Relaxed structures: Sr3ZrTiRuO9

The amount of La in Sr3ZrTiRuO9 was varied, by putting it in place of one Sr atom (site 2 of 3) in cells of 45 and 30 atoms. In each cell the atoms and the lattice relaxed.

La substituting for Sr (site 2 of 3) in Sr3ZrTiRuO9 (P3m1), 11.1% La, spin-polarized, relaxed in PBEsol (doubtful: the cell's symmetry or starting geometry may have kept it from a lower structure):
{"group": "R3", "cell": {"a": 9.717, "c": 20.684}, "sites": [["La", "3a", 0, 0, 0.8406], ["O", "9b", 0.0002, 0.5056, 0.8355], ["O", "9b", 0.0019, 0.8369, 0.9418], ["O", "9b", 0.0027, 0.8324, 0.6105], ["O", "9b", 0.0035, 0.1644, 0.3862], ["O", "9b", 0.0088, 0.5096, 0.5016], ["O", "9b", 0.1622, 0.0027, 0.7207], ["O", "9b", 0.1645, 0.0026, 0.053], ["O", "9b", 0.1665, 0.8261, 0.5029], ["O", "9b", 0.1671, 0.6706, 0.9431], ["Ru", "3a", 0, 0, 0.3307], ["Ru", "3a", 0, 0, 0.6644], ["Ru", "3a", 0, 0, 0.998], ["Sr", "3a", 0, 0, 0.1705], ["Sr", "3a", 0, 0, 0.504], ["Sr", "9b", 0.0002, 0.3345, 0.9448], ["Sr", "9b", 0.0015, 0.6671, 0.3878], ["Ti", "9b", 0.0002, 0.6659, 0.8919], ["Zr", "9b", 0.0007, 0.3338, 0.1106]]}

La substituting for Sr (site 2 of 3) in Sr3ZrTiRuO9 (P3m1), 16.7% La, spin-polarized, relaxed in PBEsol (doubtful: the cell's symmetry or starting geometry may have kept it from a lower structure):
30
Lattice="0 2.8049 -4.8581 0 2.8049 4.8581 13.8014 0 0" pbc="T T T"
O 1.233 2.805 -3.252
O 8.056 2.805 -3.224
O 3.405 1.441 -2.407
O 10.308 1.444 -2.405
O 3.405 4.169 -2.407
O 10.308 4.166 -2.405
Ti 2.237 2.805 -1.619
Sr 5.845 2.805 -1.619
Ti 9.133 2.805 -1.619
Sr 12.572 2.805 -1.619
O 1.233 1.391 -0.803
O 8.056 1.416 -0.817
O 1.233 4.219 -0.803
O 8.056 4.194 -0.817
Ru 0.061 0 0
La 3.307 0 0
Ru 6.94 0 0
Sr 10.25 0 0
O 3.405 2.805 -0.044
O 10.308 2.805 -0.048
O 5.758 1.35 0.78
O 12.724 1.374 0.793
O 12.724 4.236 0.793
O 5.758 4.259 0.78
Sr 1.081 2.805 1.619
Zr 4.629 2.805 1.619
Sr 8.102 2.805 1.619
Zr 11.507 2.805 1.619
O 5.758 2.805 3.299
O 12.724 2.805 3.272
